Relaxed structures: ZnTiO3

In ZnTiO3, one Ti atom in 8 was replaced by Mn or Sn. All runs used one cell of 40 atoms, in which the atoms and the lattice relaxed.

Mn substituting for Ti in ZnTiO3 (R3c), 1 in 8, spin-polarized, relaxed in HSE06:
{"group": "R3", "cell": {"a": 10.139, "c": 13.643}, "sites": [["Mn", "3a", 0, 0, 0.7873], ["O", "9b", 0.0212, 0.1708, 0.2148], ["O", "9b", 0.0226, 0.3533, 0.7136], ["O", "9b", 0.0241, 0.8559, 0.7184], ["O", "9b", 0.0243, 0.6719, 0.2174], ["O", "9b", 0.1481, 0.4771, 0.215], ["O", "9b", 0.1484, 0.6725, 0.7158], ["O", "9b", 0.16, 0.0196, 0.8796], ["O", "9b", 0.162, 0.1453, 0.3827], ["Ti", "3a", 0, 0, 0.278], ["Ti", "9b", 0, 0.5, 0.7793], ["Ti", "9b", 0.002, 0.5007, 0.2797], ["Zn", "3a", 0, 0, 0.0014], ["Zn", "3a", 0, 0, 0.4996], ["Zn", "9b", 0.0023, 0.5022, 0.4995], ["Zn", "9b", 0.1678, 0.8304, 0.3365]]}

Mn substituting for Ti in ZnTiO3 (R3c), 1 in 8, spin-polarized, relaxed in PBEsol:
{"group": "R3", "cell": {"a": 10.12, "c": 13.627}, "sites": [["Mn", "3a", 0, 0, 0.7873], ["O", "9b", 0.0203, 0.1715, 0.2148], ["O", "9b", 0.0214, 0.3519, 0.7135], ["O", "9b", 0.0231, 0.6724, 0.2173], ["O", "9b", 0.0235, 0.8551, 0.7183], ["O", "9b", 0.1499, 0.478, 0.2151], ["O", "9b", 0.1501, 0.6732, 0.7158], ["O", "9b", 0.1598, 0.0186, 0.8792], ["O", "9b", 0.1613, 0.1463, 0.3826], ["Ti", "3a", 0, 0, 0.2785], ["Ti", "9b", 0.0019, 0.5004, 0.2803], ["Ti", "9b", 0.1664, 0.8331, 0.1131], ["Zn", "3a", 0, 0, 0.0009], ["Zn", "3a", 0, 0, 0.4993], ["Zn", "9b", 0.0021, 0.5021, 0.4995], ["Zn", "9b", 0.1677, 0.8301, 0.3363]]}

Mn substituting for Ti in ZnTiO3 (R3c), 1 in 8, spin-polarized, relaxed in r2SCAN:
{"group": "R3", "cell": {"a": 10.144, "c": 13.666}, "sites": [["Mn", "3a", 0, 0, 0.7871], ["O", "9b", 0.02, 0.1714, 0.215], ["O", "9b", 0.0213, 0.3516, 0.7138], ["O", "9b", 0.023, 0.6724, 0.2175], ["O", "9b", 0.0231, 0.8545, 0.7185], ["O", "9b", 0.15, 0.4782, 0.2153], ["O", "9b", 0.1501, 0.673, 0.716], ["O", "9b", 0.1597, 0.0182, 0.8798], ["O", "9b", 0.1614, 0.1464, 0.3829], ["Ti", "3a", 0, 0, 0.2781], ["Ti", "9b", 0, 0.5001, 0.7792], ["Ti", "9b", 0.0021, 0.5007, 0.2798], ["Zn", "3a", 0, 0, 0.0007], ["Zn", "3a", 0, 0, 0.499], ["Zn", "9b", 0.0022, 0.5021, 0.4991], ["Zn", "9b", 0.1678, 0.8304, 0.3359]]}

Mn substituting for Ti in ZnTiO3 (R3c), 1 in 8, spin-polarized, relaxed in r2SCAN+rVV10:
{"group": "R3", "cell": {"a": 10.125, "c": 13.604}, "sites": [["Mn", "3a", 0, 0, 0.7872], ["O", "9b", 0.0202, 0.1716, 0.2149], ["O", "9b", 0.0215, 0.3516, 0.7136], ["O", "9b", 0.0229, 0.6727, 0.2173], ["O", "9b", 0.0232, 0.8545, 0.718], ["O", "9b", 0.1501, 0.4781, 0.2151], ["O", "9b", 0.1503, 0.6733, 0.7157], ["O", "9b", 0.1596, 0.0182, 0.8794], ["O", "9b", 0.1612, 0.1463, 0.3827], ["Ti", "3a", 0, 0, 0.2785], ["Ti", "9b", 0, 0.5002, 0.7796], ["Ti", "9b", 0.0022, 0.5008, 0.2801], ["Zn", "3a", 0, 0, 0.0011], ["Zn", "3a", 0, 0, 0.4996], ["Zn", "9b", 0.0022, 0.502, 0.4996], ["Zn", "9b", 0.1678, 0.8305, 0.3363]]}

Sn substituting for Ti in ZnTiO3 (R3c), 1 in 8, relaxed in HSE06:
{"group": "R3", "cell": {"a": 10.209, "c": 13.771}, "sites": [["O", "9b", 0.022, 0.3514, 0.7164], ["O", "9b", 0.0223, 0.6702, 0.2147], ["O", "9b", 0.0237, 0.8416, 0.7144], ["O", "9b", 0.0243, 0.1714, 0.2164], ["O", "9b", 0.1489, 0.6692, 0.7163], ["O", "9b", 0.1491, 0.4784, 0.2161], ["O", "9b", 0.162, 0.1425, 0.3823], ["O", "9b", 0.1636, 0.0146, 0.8843], ["Sn", "3a", 0, 0, 0.7864], ["Ti", "3a", 0, 0, 0.2791], ["Ti", "9b", 0.0051, 0.5048, 0.2795], ["Ti", "9b", 0.1663, 0.3335, 0.1115], ["Zn", "3a", 0, 0, 0.0054], ["Zn", "3a", 0, 0, 0.4984], ["Zn", "9b", 0.0025, 0.5006, 0.0002], ["Zn", "9b", 0.1684, 0.8306, 0.8326]]}

Sn substituting for Ti in ZnTiO3 (R3c), 1 in 8, relaxed in PBEsol:
{"group": "R3", "cell": {"a": 10.195, "c": 13.76}, "sites": [["O", "9b", 0.0213, 0.3502, 0.7161], ["O", "9b", 0.0217, 0.6708, 0.2146], ["O", "9b", 0.0225, 0.8392, 0.7148], ["O", "9b", 0.0236, 0.1721, 0.2163], ["O", "9b", 0.1503, 0.67, 0.7162], ["O", "9b", 0.1507, 0.4792, 0.2158], ["O", "9b", 0.1614, 0.1433, 0.3822], ["O", "9b", 0.1634, 0.0123, 0.8848], ["Sn", "3a", 0, 0, 0.7863], ["Ti", "3a", 0, 0, 0.2794], ["Ti", "9b", 0.0049, 0.5044, 0.2796], ["Ti", "9b", 0.1664, 0.3337, 0.1119], ["Zn", "3a", 0, 0, 0.0057], ["Zn", "3a", 0, 0, 0.4983], ["Zn", "9b", 0.0028, 0.5003, 0.9999], ["Zn", "9b", 0.1684, 0.8298, 0.8323]]}

Sn substituting for Ti in ZnTiO3 (R3c), 1 in 8, relaxed in r2SCAN:
{"group": "R3", "cell": {"a": 10.214, "c": 13.788}, "sites": [["O", "9b", 0.021, 0.35, 0.7164], ["O", "9b", 0.0213, 0.6709, 0.2149], ["O", "9b", 0.0226, 0.8402, 0.7147], ["O", "9b", 0.0231, 0.172, 0.2165], ["O", "9b", 0.1505, 0.6699, 0.7165], ["O", "9b", 0.1508, 0.4794, 0.2161], ["O", "9b", 0.1615, 0.1437, 0.3825], ["O", "9b", 0.1632, 0.013, 0.8844], ["Sn", "3a", 0, 0, 0.7863], ["Ti", "3a", 0, 0, 0.2791], ["Ti", "9b", 0.005, 0.5046, 0.2794], ["Ti", "9b", 0.1664, 0.3337, 0.1115], ["Zn", "3a", 0, 0, 0.0053], ["Zn", "3a", 0, 0, 0.4981], ["Zn", "9b", 0.0024, 0.5004, 0.9996], ["Zn", "9b", 0.1684, 0.8304, 0.8321]]}

Sn substituting for Ti in ZnTiO3 (R3c), 1 in 8, relaxed in r2SCAN+rVV10:
{"group": "R3", "cell": {"a": 10.194, "c": 13.728}, "sites": [["O", "9b", 0.0212, 0.3498, 0.7162], ["O", "9b", 0.0215, 0.6711, 0.2147], ["O", "9b", 0.0224, 0.8399, 0.7147], ["O", "9b", 0.0233, 0.1722, 0.2162], ["O", "9b", 0.1506, 0.6702, 0.7162], ["O", "9b", 0.1509, 0.4793, 0.2159], ["O", "9b", 0.1612, 0.1435, 0.3822], ["O", "9b", 0.163, 0.0127, 0.8844], ["Sn", "3a", 0, 0, 0.7862], ["Ti", "3a", 0, 0, 0.2793], ["Ti", "9b", 0.0047, 0.5044, 0.2797], ["Ti", "9b", 0.1664, 0.3337, 0.1118], ["Zn", "3a", 0, 0, 0.0056], ["Zn", "3a", 0, 0, 0.4985], ["Zn", "9b", 0.0025, 0.5003, 0.9999], ["Zn", "9b", 0.1684, 0.8303, 0.8326]]}
